Relaxed structures: Mg14SiSb

The amount of Li in Mg14SiSb was varied, by putting it in place of one Mg atom (next to 10 Mg and 2 Sb) in cells of 48 and 16 atoms. In each cell the atoms and the lattice relaxed.

Li substituting for Mg (next to 10 Mg and 2 Sb) in Mg14SiSb (P-6m2), 2.38% Li, relaxed in r2SCAN (VASP):
{"group": "Amm2", "cell": {"a": 10.269, "b": 18.655, "c": 10.82}, "sites": [["Li", "2b", 0.5, 0, 0.1672], ["Mg", "2a", 0, 0, 0.1643], ["Mg", "4c", 0.2422, 0, 0.5014], ["Mg", "4c", 0.2515, 0, 0.0003], ["Mg", "4d", 0, 0.0822, 0.9164], ["Mg", "4d", 0, 0.0842, 0.4175], ["Mg", "4d", 0, 0.167, 0.6645], ["Mg", "4d", 0, 0.2494, 0.4172], ["Mg", "4e", 0.5, 0.0826, 0.4157], ["Mg", "4e", 0.5, 0.0827, 0.9179], ["Mg", "4e", 0.5, 0.1671, 0.667], ["Mg", "4e", 0.5, 0.2497, 0.9165], ["Mg", "8f", 0.2414, 0.1664, 0.0013], ["Mg", "8f", 0.2415, 0.0827, 0.7496], ["Mg", "8f", 0.2417, 0.249, 0.2496], ["Mg", "8f", 0.2427, 0.0834, 0.2495], ["Mg", "8f", 0.2507, 0.1667, 0.5001], ["Sb", "2b", 0.5, 0, 0.667], ["Sb", "4e", 0.5, 0.1638, 0.1667], ["Si", "2a", 0, 0, 0.6667], ["Si", "4d", 0, 0.1654, 0.1658]]}

Li substituting for Mg (next to 10 Mg and 2 Sb) in Mg14SiSb (P-6m2), 2.38% Li, relaxed in PBEsol (VASP):
{"group": "Amm2", "cell": {"a": 10.266, "b": 18.674, "c": 10.812}, "sites": [["Li", "2b", 0.5, 0, 0.1668], ["Mg", "2a", 0, 0, 0.1645], ["Mg", "4c", 0.242, 0, 0.5017], ["Mg", "4c", 0.2521, 0, 0.0005], ["Mg", "4d", 0, 0.082, 0.9169], ["Mg", "4d", 0, 0.0843, 0.4175], ["Mg", "4d", 0, 0.167, 0.6645], ["Mg", "4d", 0, 0.2495, 0.4171], ["Mg", "4e", 0.5, 0.0825, 0.4156], ["Mg", "4e", 0.5, 0.0827, 0.9179], ["Mg", "4e", 0.5, 0.1671, 0.6671], ["Mg", "4e", 0.5, 0.2498, 0.9165], ["Mg", "8f", 0.2413, 0.0827, 0.7496], ["Mg", "8f", 0.2413, 0.1665, 0.0014], ["Mg", "8f", 0.2419, 0.2488, 0.2493], ["Mg", "8f", 0.2428, 0.0834, 0.2494], ["Mg", "8f", 0.251, 0.1667, 0.5001], ["Sb", "2b", 0.5, 0, 0.667], ["Sb", "4e", 0.5, 0.1634, 0.1664], ["Si", "2a", 0, 0, 0.667], ["Si", "4d", 0, 0.1653, 0.1657]]}

Li substituting for Mg (next to 10 Mg and 2 Sb) in Mg14SiSb (P-6m2), 7.14% Li, relaxed in r2SCAN (VASP):
16
Lattice="6.2389 0.0386 0 -3.086 5.345 0 0 0 10.2523" pbc="T T T"
Mg 3.098 0.026 0
Mg 1.571 2.67 0
Mg 4.665 2.693 0
Si 3.139 5.376 0
Mg 0.009 1.778 2.498
Mg -1.541 4.464 2.498
Mg 1.605 4.49 2.483
Mg 3.137 1.811 2.577
Sb 0.015 0.009 5.126
Mg 3.132 0.023 5.126
Li -1.533 2.678 5.126
Mg 1.586 2.7 5.126
Mg 3.137 1.811 7.675
Mg 0.009 1.778 7.754
Mg -1.541 4.464 7.754
Mg 1.605 4.49 7.77

Li substituting for Mg (next to 10 Mg and 2 Sb) in Mg14SiSb (P-6m2), 7.14% Li, relaxed in PBEsol (VASP):
16
Lattice="6.2367 0.0358 0 -3.0873 5.3474 0 0 0 10.2433" pbc="T T T"
Mg 3.098 0.027 0
Mg 1.572 2.67 0
Mg 4.663 2.692 0
Si 3.141 5.378 0
Mg 0.009 1.777 2.497
Mg -1.544 4.467 2.497
Mg 1.606 4.492 2.476
Mg 3.137 1.811 2.583
Sb 0.008 0.005 5.122
Mg 3.127 0.019 5.122
Li -1.54 2.676 5.122
Mg 1.58 2.699 5.122
Mg 0.009 1.777 7.747
Mg 3.137 1.811 7.661
Mg -1.544 4.467 7.747
Mg 1.606 4.492 7.767
